Relaxed structures: CaAuCd3

In CaAuCd3, every Cd atom was replaced by Li, Mg, Ag or In. Each began in the structure of CaAuCd3, and the atoms and the lattice relaxed within its symmetry.

CaAuCd3 (I4mm), relaxed in r2SCAN (our DFT code):
{"group": "I4mm", "cell": {"a": 4.225, "c": 13.402}, "sites": [["Au", "2a", 0, 0, 0.5969], ["Ca", "2a", 0, 0, 0.0181], ["Cd", "2a", 0, 0, 0.3951], ["Cd", "4b", 0, 0.5, 0.2426]]}

CaAuCd3 (I4mm), relaxed in SOGGA (VASP):
{"group": "I4mm", "cell": {"a": 4.163, "c": 13.294}, "sites": [["Au", "2a", 0, 0, 0.5971], ["Ca", "2a", 0, 0, 0.0174], ["Cd", "2a", 0, 0, 0.3954], ["Cd", "4b", 0, 0.5, 0.2427]]}

CaAuCd3 (I4mm), relaxed in HSE06 (our DFT code):
{"group": "I4mm", "cell": {"a": 4.244, "c": 13.618}, "sites": [["Au", "2a", 0, 0, 0.5962], ["Ca", "2a", 0, 0, 0.0199], ["Cd", "2a", 0, 0, 0.3964], ["Cd", "4b", 0, 0.5, 0.2415]]}

CaAuCd3 (I4mm), relaxed in HSE12+SOC (our DFT code):
{"group": "I4mm", "cell": {"a": 4.222, "c": 13.66}, "sites": [["Au", "2a", 0, 0, 0.5957], ["Ca", "2a", 0, 0, 0.0207], ["Cd", "2a", 0, 0, 0.3969], ["Cd", "4b", 0, 0.5, 0.2411]]}

CaAuLi3 (I4mm), relaxed in PBEsol (our DFT code) (doubtful: two programs disagree under PBEsol):
{"group": "I4mm", "cell": {"a": 4.108, "c": 13.115}, "sites": [["Au", "2a", 0, 0, 0.5999], ["Ca", "2a", 0, 0, 0.0274], ["Li", "2a", 0, 0, 0.3999], ["Li", "4b", 0, 0.5, 0.2341]]}

CaAuLi3 (I4mm), relaxed in SOGGA (VASP):
{"group": "I4mm", "cell": {"a": 4.099, "c": 13.046}, "sites": [["Au", "2a", 0, 0, 0.6001], ["Ca", "2a", 0, 0, 0.0263], ["Li", "2a", 0, 0, 0.3992], ["Li", "4b", 0, 0.5, 0.2349]]}

CaAuLi3 (I4mm), relaxed in HSE12+SOC (our DFT code):
{"group": "I4mm", "cell": {"a": 4.23, "c": 12.859}, "sites": [["Au", "2a", 0, 0, 0.602], ["Ca", "2a", 0, 0, 0.0274], ["Li", "2a", 0, 0, 0.4002], ["Li", "4b", 0, 0.5, 0.2329]]}

CaAuMg3 (I4mm), relaxed in PBEsol (our DFT code):
{"group": "I4mm", "cell": {"a": 4.285, "c": 13.268}, "sites": [["Au", "2a", 0, 0, 0.6022], ["Ca", "2a", 0, 0, 0.023], ["Mg", "2a", 0, 0, 0.4013], ["Mg", "4b", 0, 0.5, 0.2344]]}

CaAuMg3 (I4mm), relaxed in SOGGA (VASP):
{"group": "I4mm", "cell": {"a": 4.274, "c": 13.262}, "sites": [["Au", "2a", 0, 0, 0.6022], ["Ca", "2a", 0, 0, 0.0225], ["Mg", "2a", 0, 0, 0.4015], ["Mg", "4b", 0, 0.5, 0.2346]]}

CaAuMg3 (I4mm), relaxed in HSE12+SOC (our DFT code):
{"group": "I4mm", "cell": {"a": 4.309, "c": 13.486}, "sites": [["Au", "2a", 0, 0, 0.602], ["Ca", "2a", 0, 0, 0.0238], ["Mg", "2a", 0, 0, 0.4019], ["Mg", "4b", 0, 0.5, 0.2338]]}

CaAuAg3 (I4mm), relaxed in PBEsol (our DFT code) (doubtful: two programs disagree under PBEsol):
{"group": "I4mm", "cell": {"a": 3.99, "c": 13.052}, "sites": [["Ag", "2a", 0, 0, 0.394], ["Ag", "4b", 0, 0.5, 0.2473], ["Au", "2a", 0, 0, 0.5978], ["Ca", "2a", 0, 0, 0.009]]}

CaAuAg3 (I4mm), relaxed in SOGGA (VASP):
{"group": "I4mm", "cell": {"a": 3.974, "c": 12.984}, "sites": [["Ag", "2a", 0, 0, 0.394], ["Ag", "4b", 0, 0.5, 0.2474], ["Au", "2a", 0, 0, 0.5982], ["Ca", "2a", 0, 0, 0.0084]]}

CaAuAg3 (I4mm), relaxed in HSE12+SOC (our DFT code):
{"group": "I4mm", "cell": {"a": 4.041, "c": 13.47}, "sites": [["Ag", "2a", 0, 0, 0.3946], ["Ag", "4b", 0, 0.5, 0.2458], ["Au", "2a", 0, 0, 0.5967], ["Ca", "2a", 0, 0, 0.0126]]}

CaAuIn3 (I4mm), relaxed in PBEsol (our DFT code):
{"group": "I4mm", "cell": {"a": 4.402, "c": 12.744}, "sites": [["Au", "2a", 0, 0, 0.6026], ["Ca", "2a", 0, 0, 0.0174], ["In", "2a", 0, 0, 0.3951], ["In", "4b", 0, 0.5, 0.2402]]}

CaAuIn3 (I4mm), relaxed in SOGGA (VASP):
{"group": "I4mm", "cell": {"a": 4.381, "c": 12.701}, "sites": [["Au", "2a", 0, 0, 0.603], ["Ca", "2a", 0, 0, 0.0164], ["In", "2a", 0, 0, 0.3955], ["In", "4b", 0, 0.5, 0.2403]]}

CaAuIn3 (I4mm), relaxed in HSE06 (our DFT code):
{"group": "I4mm", "cell": {"a": 4.436, "c": 12.914}, "sites": [["Au", "2a", 0, 0, 0.6021], ["Ca", "2a", 0, 0, 0.0171], ["In", "2a", 0, 0, 0.3951], ["In", "4b", 0, 0.5, 0.2405]]}

CaAuIn3 (I4mm), relaxed in HSE12+SOC (our DFT code):
{"group": "I4mm", "cell": {"a": 4.419, "c": 12.859}, "sites": [["Au", "2a", 0, 0, 0.6025], ["Ca", "2a", 0, 0, 0.017], ["In", "2a", 0, 0, 0.3952], ["In", "4b", 0, 0.5, 0.2403]]}

CaAuAg3 (I4mm), held on the lattice of CaAuCd3, relaxed in r2SCAN (our DFT code):
{"group": "I4mm", "cell": {"a": 4.225, "c": 13.402}, "sites": [["Ag", "2a", 0, 0, 0.3907], ["Ag", "4b", 0, 0.5, 0.2444], ["Au", "2a", 0, 0, 0.597], ["Ca", "2a", 0, 0, 0.0188]]}

CaAuAg3 (I4mm), held on the lattice of CaAuCd3, relaxed in PBEsol (our DFT code):
{"group": "I4mm", "cell": {"a": 4.176, "c": 13.313}, "sites": [["Ag", "2a", 0, 0, 0.3912], ["Ag", "4b", 0, 0.5, 0.2444], ["Au", "2a", 0, 0, 0.5977], ["Ca", "2a", 0, 0, 0.0177]]}

CaAuAg3 (I4mm), held on the lattice of CaAuCd3, relaxed in SOGGA (VASP):
{"group": "I4mm", "cell": {"a": 4.163, "c": 13.295}, "sites": [["Ag", "2a", 0, 0, 0.3914], ["Ag", "4b", 0, 0.5, 0.2444], ["Au", "2a", 0, 0, 0.5982], ["Ca", "2a", 0, 0, 0.017]]}

CaAuAg3 (I4mm), held on the lattice of CaAuCd3, relaxed in HSE12+SOC (our DFT code):
{"group": "I4mm", "cell": {"a": 4.223, "c": 13.655}, "sites": [["Ag", "2a", 0, 0, 0.3926], ["Ag", "4b", 0, 0.5, 0.2426], ["Au", "2a", 0, 0, 0.5966], ["Ca", "2a", 0, 0, 0.0211]]}
